LuFe4Ge2 (Pnnm)

The starting structure is Materials Project mp-1104267.

Method
VASP relaxed the atoms and the lattice in PBE, with PBE PAW potentials (Fe_pv, Ge_d, Lu_3), a 520 eV cutoff, Gaussian smearing of 0.1 eV and 4×4×7 k-points along the computed cell's own vectors. The spins are collinear and spin–orbit coupling is left out, so no moment has an orbital part. An atom's moment is the part within a sphere round it, so the atoms' moments needn't add up to the cell's. In a test, such moments on V to Ni lay typically 0.2 to 0.4 μB from measured ordered moments. In a test, a search of spin orders like the one below ended with antiparallel spins for three in four known antiferromagnets, and with parallel ones for seven in eight ferromagnets.

Computing times, on virtual CPUs of a shared Intel Xeon server
Method | k-points | Work | Runs | Total CPU time
PBE (VASP) | 4×4×7 | 1 cell of 14 atoms, relaxed | 7 | 13 h
A total includes any relaxation, mostly from another method's geometry, and further runs for band edges, spin states, other properties or references, whose cells and meshes can differ.

The PBE formation energy is against the pure elements, each relaxed by the same method, and has no fitted corrections. In a test on known compounds, such values lay typically 0.05 eV per atom from measured enthalpies, and over 0.18 in one case of ten. It doesn't show whether the crystal is stable against other compounds.

Results
Net spin moment of the 14-atom cell: PBE gives 16.07 μB
Formation energy: PBE gives −0.313 eV/atom
Volume: PBE gives 14.47 Å³ per atom

In PBE the state given has parallel spins, and no gap or one of under 0.1 eV. Its spins started with sizes of 3 μB on Fe. The crystal was first relaxed from a start with parallel spins, and two other patterns of signs were then tried at that geometry. The first state is the one given. The nearest other had antiparallel spins that cancel, and lay 28 meV per atom of Fe above it. An order that wasn't tried may lie lower. The relaxation kept the symmetry of the atoms and their starting spins. Any distortions of under 0.02 Å were then averaged out.

Structure
The crystal is orthorhombic (Pnnm). Its 14-atom cell in fractional coordinates:
a, b, c = 6.587, 7.55, 4.072 Å; α, β, γ = 90°, 90°, 90°
Fe 0.8584 0.3757 0.5
Fe 0.1416 0.6243 0.5
Fe 0.6416 0.8757 0
Fe 0.3584 0.1243 0
Fe 0.5659 0.15 0.5
Fe 0.4341 0.85 0.5
Fe 0.9341 0.65 0
Fe 0.0659 0.35 0
Ge 0.2552 0.316 0.5
Ge 0.7448 0.684 0.5
Ge 0.2448 0.816 0
Ge 0.7552 0.184 0
Lu 0.5 0.5 0
Lu 0 0 0.5

Spin moments in μB, in the same order of atoms:
PBE: 2.19 2.19 2.19 2.19 2.03 2.03 2.03 2.03 −0.08 −0.08 −0.08 −0.08 −0.14 −0.14

Experiment
The measured lattice constant c is 3.86891 Å at 2 K (Schobinger-Papamantellos et al., 2012), while PBE gives 4.072 Å. The measured lattice constant a is 7.10483 Å at 2 K (Schobinger-Papamantellos et al., 2012), while PBE gives 6.587 Å. The measured lattice constant b is 7.28843 Å at 2 K (Schobinger-Papamantellos et al., 2012), while PBE gives 7.550 Å. The measured ordered moment of Fe is 0.44 μB at 2 K (Schobinger-Papamantellos et al., 2012; the middle of 3 reports; it includes the orbital moment), while PBE gives 2.19 μB. The measured magnetic order is antiferromagnetic (quoted by Ajeesh et al., 2023).